Relaxed structures: Ga2Al2As3Sb

In Ga2Al2As3Sb, a fraction x of the Al atoms was replaced by In. Every composition used one cell of 8 atoms with 2 of these sites, and the atoms and the lattice relaxed.

Ga2Al2As3Sb (Fmm2), relaxed in HSE06 (our DFT code):
{"group": "Fmm2", "cell": {"a": 8.208, "b": 8.211, "c": 11.583}, "sites": [["Al", "8c", 0, 0.2372, 0.0046], ["As", "4a", 0, 0, 0.8748], ["As", "8b", 0.25, 0.25, 0.1245], ["Ga", "8d", 0.2387, 0, 0.7458], ["Sb", "4a", 0, 0, 0.3754]]}

Ga2Al2As3Sb (Fmm2), relaxed in HISS (our DFT code):
{"group": "Fmm2", "cell": {"a": 8.162, "b": 8.163, "c": 11.521}, "sites": [["Al", "8d", 0.2372, 0, 0.9954], ["As", "4a", 0, 0, 0.1257], ["As", "8b", 0.25, 0.25, 0.3751], ["Ga", "8c", 0, 0.2387, 0.2541], ["Sb", "4a", 0, 0, 0.625]]}

Ga2AlInAs3Sb (Cm), relaxed in r2SCAN (our DFT code):
{"group": "Cm", "cell": {"a": 8.331, "b": 8.345, "c": 7.198, "beta": 125.05}, "sites": [["Al", "2a", 0.2319, 0, 0.989], ["As", "2a", 0.1433, 0, 0.2611], ["As", "4b", 0.1199, 0.2383, 0.7411], ["Ga", "4b", 0.2546, 0.2387, 0.5079], ["In", "2a", 0.2588, 0.5, 0.993], ["Sb", "2a", 0.1172, 0.5, 0.2588]]}

Ga2AlInAs3Sb (Cm), relaxed in PBEsol (our DFT code):
{"group": "Cm", "cell": {"a": 8.307, "b": 8.324, "c": 7.182, "beta": 125.05}, "sites": [["Al", "2a", 0.2684, 0.5, 0.0112], ["As", "2a", 0.3568, 0.5, 0.7387], ["As", "4b", 0.3802, 0.2611, 0.2591], ["Ga", "4b", 0.2454, 0.2612, 0.492], ["In", "2a", 0.2409, 0, 0.0068], ["Sb", "2a", 0.3826, 0, 0.7411]]}

Ga2AlInAs3Sb (Cm), relaxed in HSE06 (our DFT code):
{"group": "Cm", "cell": {"a": 8.34, "b": 8.354, "c": 7.206, "beta": 125.06}, "sites": [["Al", "2a", 0.2677, 0.5, 0.0108], ["As", "2a", 0.3575, 0.5, 0.7397], ["As", "4b", 0.3798, 0.2614, 0.2584], ["Ga", "4b", 0.2454, 0.2611, 0.4921], ["In", "2a", 0.2414, 0, 0.0069], ["Sb", "2a", 0.3829, 0, 0.7415]]}

Ga2AlInAs3Sb (Cm), relaxed in HISS (our DFT code):
{"group": "Cm", "cell": {"a": 8.283, "b": 8.3, "c": 7.163, "beta": 125.05}, "sites": [["Al", "2a", 0.2322, 0, 0.9892], ["As", "2a", 0.1424, 0, 0.2608], ["As", "4b", 0.12, 0.2391, 0.7412], ["Ga", "4b", 0.2545, 0.2388, 0.5079], ["In", "2a", 0.2585, 0.5, 0.993], ["Sb", "2a", 0.1178, 0.5, 0.2589]]}

Ga2AlInAs3Sb (Cm), relaxed in LDA (CP2K):
{"group": "Cm", "cell": {"a": 8.247, "b": 8.261, "c": 7.131, "beta": 125.05}, "sites": [["Al", "2a", 0.2324, 0, 0.9894], ["As", "2a", 0.1433, 0, 0.261], ["As", "4b", 0.1199, 0.2385, 0.7411], ["Ga", "4b", 0.2544, 0.2392, 0.5077], ["In", "2a", 0.2588, 0.5, 0.9933], ["Sb", "2a", 0.1171, 0.5, 0.2586]]}

Ga2In2As3Sb (Fmm2), relaxed in HISS (our DFT code):
{"group": "Fmm2", "cell": {"a": 8.398, "b": 8.438, "c": 11.981}, "sites": [["As", "4a", 0, 0, 0.1351], ["As", "8b", 0.25, 0.25, 0.3661], ["Ga", "8c", 0, 0.2386, 0.2537], ["In", "8d", 0.2387, 0, 0.9956], ["Sb", "4a", 0, 0, 0.6341]]}

Ga2In2As3Sb (Fmm2), relaxed in LDA (CP2K):
{"group": "Fmm2", "cell": {"a": 8.364, "b": 8.408, "c": 11.939}, "sites": [["As", "4a", 0, 0, 0.1356], ["As", "8b", 0.25, 0.25, 0.3659], ["Ga", "8c", 0, 0.239, 0.2536], ["In", "8d", 0.2386, 0, 0.9956], ["Sb", "4a", 0, 0, 0.6343]]}
